Crystal record: Eu3La4Pd3 (P63mc)

The starting structure is that of La7Pd3 (P63mc), with the La on one of its sites replaced by Eu.

VASP relaxed the atoms and the lattice in PBE+U, with PBE PAW potentials (Pd, La, Eu), a 520 eV cutoff, Gaussian smearing of 0.1 eV, U = 6 eV on Eu f and 3×3×4 k-points along the computed cell's own vectors. The spins are collinear and spin–orbit coupling is left out, so no moment has an orbital part. An atom's moment is the part within a sphere round it, so the atoms' moments needn't add up to the cell's. In a test, a search of spin orders like the one below ended with antiparallel spins for three in four known antiferromagnets, and with parallel ones for seven in eight ferromagnets.

Computing times, on virtual CPUs of a shared Intel Xeon server
Method | k-points | Work | Runs | Total CPU time
PBE+U (VASP) | 3×3×4 | 1 cell of 20 atoms, relaxed | 7 | 85 h
A total includes any relaxation, mostly from another method's geometry, and further runs for band edges, spin states, other properties or references, whose cells and meshes can differ.

The PBE+U formation energy is against the pure elements, each relaxed by the same method, and has no fitted corrections. In a test on known compounds, such values lay typically 0.05 eV per atom from measured enthalpies, and over 0.18 in one case of ten. It doesn't show whether the crystal is stable against other compounds.

The crystal is hexagonal, P63mc (No. 186), with a = 10.598 Å, c = 6.671 Å. These and the sites are of the conventional cell, and the computed one has 20 atoms.

Element | Site | Position | Spin moment in PBE+U (μB)
Pd | 6c | 0.1952, 0.3904, 0.3111 | 0.01
La | 2b | 2/3, 1/3, 0.0354 | 0.08
La | 6c | 0.0789, 0.5394, 0.0589 | 0.13
Eu | 6c | 0.2535, 0.1267, 0.2538 | 6.80

Property | Method and value
Net spin moment of the 20-atom cell | PBE+U gives 46.55 μB
Formation energy | PBE+U gives −0.461 eV/atom
Volume | PBE+U gives 32.44 Å³ per atom

In PBE+U the state given has parallel spins, and no gap or one of under 0.1 eV. Its spins started with sizes of 7 μB on Eu. The crystal was first relaxed from a start with parallel spins, and two other patterns of signs were then tried at that geometry. The first state is the one given. The nearest other had antiparallel spins that don't cancel, with a net moment of 31.21 μB for this cell, and lay 10 meV per atom of Eu above it. So small a difference leaves the true order open. The relaxation kept the symmetry of the atoms and their starting spins. Any distortions of under 0.02 Å were then averaged out.